Relaxed structures: Au4Cu4Ge

In Au4Cu4Ge, one Au atom in 12 was replaced by Ga, Cd or In. All runs used one cell of 27 atoms, in which the atoms and the lattice relaxed.

Au4Cu4Ge (I4/mmm), relaxed in r2SCAN:
{"group": "I4/mmm", "cell": {"a": 8.476, "c": 3.752}, "sites": [["Au", "8h", 0.1677, 0.1677, 0.5], ["Cu", "8i", 0, 0.3514, 0], ["Ge", "2a", 0, 0, 0]]}

Au4Cu4Ge (I4/mmm), relaxed in PBEsol:
{"group": "I4/mmm", "cell": {"a": 8.392, "c": 3.743}, "sites": [["Au", "8h", 0.1677, 0.1677, 0.5], ["Cu", "8i", 0, 0.35, 0], ["Ge", "2a", 0, 0, 0]]}

Au4Cu4Ge (I4/mmm), relaxed in HSE06:
{"group": "I4/mmm", "cell": {"a": 8.539, "c": 3.754}, "sites": [["Au", "8h", 0.1673, 0.1673, 0.5], ["Cu", "8i", 0, 0.3483, 0], ["Ge", "2a", 0, 0, 0]]}

Au4Cu4Ge (I4/mmm), relaxed in HISS:
{"group": "I4/mmm", "cell": {"a": 8.541, "c": 3.733}, "sites": [["Au", "8h", 0.167, 0.167, 0.5], ["Cu", "8i", 0, 0.3478, 0], ["Ge", "2a", 0, 0, 0]]}

Ga substituting for Au in Au4Cu4Ge (I4/mmm), 1 in 12, relaxed in r2SCAN:
{"group": "Fmm2", "cell": {"a": 11.142, "b": 12.035, "c": 11.976}, "sites": [["Au", "4a", 0, 0, 0.3234], ["Au", "8c", 0, 0.1585, 0.5104], ["Au", "8d", 0.1333, 0, 0.8277], ["Au", "8d", 0.1877, 0, 0.1698], ["Au", "16e", 0.1634, 0.1688, 0.9989], ["Cu", "8c", 0, 0.1676, 0.1744], ["Cu", "8c", 0, 0.1932, 0.8287], ["Cu", "16e", 0.1625, 0.1806, 0.6786], ["Cu", "16e", 0.1722, 0.1692, 0.3265], ["Ga", "4a", 0, 0, 0.6564], ["Ge", "4a", 0, 0, 0.026], ["Ge", "8d", 0.1774, 0, 0.4781]]}

Ga substituting for Au in Au4Cu4Ge (I4/mmm), 1 in 12, relaxed in PBEsol:
{"group": "Fmm2", "cell": {"a": 11.09, "b": 11.932, "c": 11.877}, "sites": [["Au", "4a", 0, 0, 0.3231], ["Au", "8c", 0, 0.1581, 0.5077], ["Au", "8d", 0.1336, 0, 0.8295], ["Au", "8d", 0.1882, 0, 0.1703], ["Au", "16e", 0.1634, 0.1689, 0.9998], ["Cu", "8c", 0, 0.1677, 0.1741], ["Cu", "8c", 0, 0.1918, 0.8289], ["Cu", "16e", 0.1621, 0.1794, 0.6773], ["Cu", "16e", 0.1724, 0.1692, 0.3267], ["Ga", "4a", 0, 0, 0.6571], ["Ge", "4a", 0, 0, 0.0265], ["Ge", "8d", 0.1774, 0, 0.4785]]}

Ga substituting for Au in Au4Cu4Ge (I4/mmm), 1 in 12, relaxed in HSE06:
{"group": "Fmm2", "cell": {"a": 11.088, "b": 12.149, "c": 12.113}, "sites": [["Au", "4a", 0, 0, 0.3258], ["Au", "8c", 0, 0.1583, 0.5079], ["Au", "8d", 0.1364, 0, 0.8284], ["Au", "8d", 0.1842, 0, 0.1698], ["Au", "16e", 0.1635, 0.1683, 0.9997], ["Cu", "8c", 0, 0.1667, 0.1743], ["Cu", "8c", 0, 0.1907, 0.8295], ["Cu", "16e", 0.1625, 0.1783, 0.6759], ["Cu", "16e", 0.1728, 0.1685, 0.3273], ["Ga", "4a", 0, 0, 0.6577], ["Ge", "4a", 0, 0, 0.022], ["Ge", "8d", 0.1775, 0, 0.4816]]}

Ga substituting for Au in Au4Cu4Ge (I4/mmm), 1 in 12, relaxed in HISS:
{"group": "Fmm2", "cell": {"a": 10.901, "b": 12.228, "c": 12.161}, "sites": [["Au", "4a", 0, 0, 0.3268], ["Au", "8c", 0, 0.1579, 0.5071], ["Au", "8d", 0.137, 0, 0.8285], ["Au", "8d", 0.1834, 0, 0.169], ["Au", "16e", 0.1634, 0.1677, 0.0001], ["Cu", "8c", 0, 0.1664, 0.1749], ["Cu", "8c", 0, 0.1904, 0.8299], ["Cu", "16e", 0.162, 0.178, 0.6755], ["Cu", "16e", 0.1734, 0.1682, 0.3274], ["Ga", "4a", 0, 0, 0.6571], ["Ge", "4a", 0, 0, 0.0211], ["Ge", "8d", 0.1774, 0, 0.482]]}

Cd substituting for Au in Au4Cu4Ge (I4/mmm), 1 in 12, relaxed in r2SCAN:
{"group": "Fmm2", "cell": {"a": 10.932, "b": 12.255, "c": 12.132}, "sites": [["Au", "4a", 0, 0, 0.3166], ["Au", "8c", 0, 0.1623, 0.4961], ["Au", "8d", 0.136, 0, 0.8422], ["Au", "8d", 0.1983, 0, 0.1709], ["Au", "16e", 0.1645, 0.1683, 0.0035], ["Cd", "4a", 0, 0, 0.6569], ["Cu", "8c", 0, 0.1687, 0.1752], ["Cu", "8c", 0, 0.1881, 0.8253], ["Cu", "16e", 0.1612, 0.1834, 0.6765], ["Cu", "16e", 0.1736, 0.1706, 0.3252], ["Ge", "4a", 0, 0, 0.0343], ["Ge", "8d", 0.1725, 0, 0.476]]}

Cd substituting for Au in Au4Cu4Ge (I4/mmm), 1 in 12, relaxed in PBEsol:
{"group": "Fmm2", "cell": {"a": 10.903, "b": 12.127, "c": 12.02}, "sites": [["Au", "4a", 0, 0, 0.318], ["Au", "8c", 0, 0.1626, 0.4957], ["Au", "8d", 0.1371, 0, 0.8414], ["Au", "8d", 0.196, 0, 0.1711], ["Au", "16e", 0.1646, 0.1681, 0.0034], ["Cd", "4a", 0, 0, 0.657], ["Cu", "8c", 0, 0.1686, 0.1751], ["Cu", "8c", 0, 0.1872, 0.8262], ["Cu", "16e", 0.1612, 0.182, 0.6756], ["Cu", "16e", 0.1737, 0.1703, 0.3255], ["Ge", "4a", 0, 0, 0.0329], ["Ge", "8d", 0.1726, 0, 0.4773]]}

Cd substituting for Au in Au4Cu4Ge (I4/mmm), 1 in 12, relaxed in HSE06:
{"group": "Fmm2", "cell": {"a": 10.96, "b": 12.312, "c": 12.244}, "sites": [["Au", "4a", 0, 0, 0.3217], ["Au", "8c", 0, 0.1625, 0.4964], ["Au", "8d", 0.1406, 0, 0.8403], ["Au", "8d", 0.1914, 0, 0.1707], ["Au", "16e", 0.1644, 0.1679, 0.0029], ["Cd", "4a", 0, 0, 0.6586], ["Cu", "8c", 0, 0.1671, 0.1751], ["Cu", "8c", 0, 0.1862, 0.8268], ["Cu", "16e", 0.1616, 0.1812, 0.6742], ["Cu", "16e", 0.1739, 0.1694, 0.3261], ["Ge", "4a", 0, 0, 0.028], ["Ge", "8d", 0.1733, 0, 0.4802]]}

Cd substituting for Au in Au4Cu4Ge (I4/mmm), 1 in 12, relaxed in HISS:
{"group": "Fmm2", "cell": {"a": 10.898, "b": 12.314, "c": 12.242}, "sites": [["Au", "4a", 0, 0, 0.322], ["Au", "8c", 0, 0.1619, 0.4965], ["Au", "8d", 0.1405, 0, 0.8407], ["Au", "8d", 0.1914, 0, 0.1702], ["Au", "16e", 0.1641, 0.1679, 0.0028], ["Cd", "4a", 0, 0, 0.6589], ["Cu", "8c", 0, 0.1663, 0.1747], ["Cu", "8c", 0, 0.1867, 0.8268], ["Cu", "16e", 0.1613, 0.1811, 0.674], ["Cu", "16e", 0.1742, 0.1687, 0.3264], ["Ge", "4a", 0, 0, 0.0279], ["Ge", "8d", 0.1737, 0, 0.4803]]}

In substituting for Au in Au4Cu4Ge (I4/mmm), 1 in 12, relaxed in r2SCAN:
{"group": "Fmm2", "cell": {"a": 10.887, "b": 12.273, "c": 12.211}, "sites": [["Au", "4a", 0, 0, 0.3195], ["Au", "8c", 0, 0.163, 0.4989], ["Au", "8d", 0.136, 0, 0.8393], ["Au", "8d", 0.1947, 0, 0.1709], ["Au", "16e", 0.165, 0.1673, 0.003], ["Cu", "8c", 0, 0.1672, 0.176], ["Cu", "8c", 0, 0.1903, 0.8268], ["Cu", "16e", 0.1613, 0.1837, 0.677], ["Cu", "16e", 0.1737, 0.1704, 0.3252], ["Ge", "4a", 0, 0, 0.0324], ["Ge", "8d", 0.1747, 0, 0.4739], ["In", "4a", 0, 0, 0.6559]]}

In substituting for Au in Au4Cu4Ge (I4/mmm), 1 in 12, relaxed in PBEsol:
{"group": "Fmm2", "cell": {"a": 10.843, "b": 12.156, "c": 12.111}, "sites": [["Au", "4a", 0, 0, 0.3195], ["Au", "8c", 0, 0.1627, 0.4975], ["Au", "8d", 0.136, 0, 0.8398], ["Au", "8d", 0.1947, 0, 0.1712], ["Au", "16e", 0.1649, 0.1673, 0.0034], ["Cu", "8c", 0, 0.1671, 0.1757], ["Cu", "8c", 0, 0.1893, 0.8276], ["Cu", "16e", 0.1611, 0.1827, 0.6761], ["Cu", "16e", 0.1739, 0.1701, 0.3254], ["Ge", "4a", 0, 0, 0.0325], ["Ge", "8d", 0.1747, 0, 0.4743], ["In", "4a", 0, 0, 0.6561]]}

In substituting for Au in Au4Cu4Ge (I4/mmm), 1 in 12, relaxed in HSE06:
{"group": "Fmm2", "cell": {"a": 10.791, "b": 12.415, "c": 12.377}, "sites": [["Au", "4a", 0, 0, 0.3229], ["Au", "8c", 0, 0.162, 0.4988], ["Au", "8d", 0.1399, 0, 0.8386], ["Au", "8d", 0.1901, 0, 0.17], ["Au", "16e", 0.1646, 0.167, 0.0027], ["Cu", "8c", 0, 0.1658, 0.1761], ["Cu", "8c", 0, 0.1885, 0.8287], ["Cu", "16e", 0.1612, 0.182, 0.6747], ["Cu", "16e", 0.1742, 0.1692, 0.3258], ["Ge", "4a", 0, 0, 0.0267], ["Ge", "8d", 0.1753, 0, 0.4777], ["In", "4a", 0, 0, 0.6577]]}

In substituting for Au in Au4Cu4Ge (I4/mmm), 1 in 12, relaxed in HISS:
{"group": "Fmm2", "cell": {"a": 10.606, "b": 12.485, "c": 12.434}, "sites": [["Au", "4a", 0, 0, 0.3243], ["Au", "8c", 0, 0.1607, 0.4981], ["Au", "8d", 0.1395, 0, 0.839], ["Au", "8d", 0.1906, 0, 0.1696], ["Au", "16e", 0.1637, 0.1669, 0.0029], ["Cu", "8c", 0, 0.1639, 0.177], ["Cu", "8c", 0, 0.1894, 0.829], ["Cu", "16e", 0.16, 0.1823, 0.6737], ["Cu", "16e", 0.1757, 0.1686, 0.3257], ["Ge", "4a", 0, 0, 0.0274], ["Ge", "8d", 0.1763, 0, 0.4783], ["In", "4a", 0, 0, 0.6575]]}
